Relaxed structures: Sr2LuSbO6

In Sr2LuSbO6, every Sb atom was replaced by As, Nb or Bi. Each began in the structure of Sr2LuSbO6, and the atoms and the lattice relaxed within its symmetry.

Sr2LuAsO6 (C2/m), relaxed in PBEsol (VASP):
{"group": "C2/m", "cell": {"a": 9.72, "b": 5.614, "c": 5.659, "beta": 125.28}, "sites": [["As", "2d", 0, 0.5, 0.5], ["Lu", "2a", 0, 0, 0], ["O", "4i", 0.2303, 0.5, 0.7829], ["O", "8j", 0.0279, 0.2675, 0.2985], ["Sr", "4i", 0.2485, 0, 0.7451]]}

Sr2LuNbO6 (C2/m), relaxed in r2SCAN (VASP):
{"group": "C2/m", "cell": {"a": 10.007, "b": 5.811, "c": 5.843, "beta": 125.26}, "sites": [["Lu", "2a", 0, 0, 0], ["Nb", "2d", 0, 0.5, 0.5], ["O", "4i", 0.2365, 0.5, 0.8184], ["O", "8j", 0.0451, 0.2601, 0.3088], ["Sr", "4i", 0.2488, 0, 0.7382]]}

Sr2LuBiO6 (C2/m), relaxed in PBEsol (VASP):
{"group": "C2/m", "cell": {"a": 10.163, "b": 5.901, "c": 5.924, "beta": 125.23}, "sites": [["Bi", "2d", 0, 0.5, 0.5], ["Lu", "2a", 0, 0, 0], ["O", "4i", 0.2446, 0.5, 0.8406], ["O", "8j", 0.0547, 0.2524, 0.3102], ["Sr", "4i", 0.2488, 0, 0.7329]]}

Sr2LuAsO6 (C2/m), held on the lattice of Sr2LuSbO6, relaxed in r2SCAN (VASP):
{"group": "C2/m", "cell": {"a": 10.003, "b": 5.799, "c": 5.836, "beta": 125.24}, "sites": [["As", "2d", 0, 0.5, 0.5], ["Lu", "2a", 0, 0, 0], ["O", "4i", 0.2283, 0.5, 0.7658], ["O", "8j", 0.0201, 0.27, 0.2926], ["Sr", "4i", 0.248, 0, 0.745]]}

Sr2LuAsO6 (C2/m), held on the lattice of Sr2LuSbO6, relaxed in PBEsol (VASP):
{"group": "C2/m", "cell": {"a": 9.968, "b": 5.783, "c": 5.821, "beta": 125.19}, "sites": [["As", "2d", 0, 0.5, 0.5], ["Lu", "2a", 0, 0, 0], ["O", "4i", 0.2294, 0.5, 0.7768], ["O", "8j", 0.0257, 0.2684, 0.2972], ["Sr", "4i", 0.2477, 0, 0.7429]]}
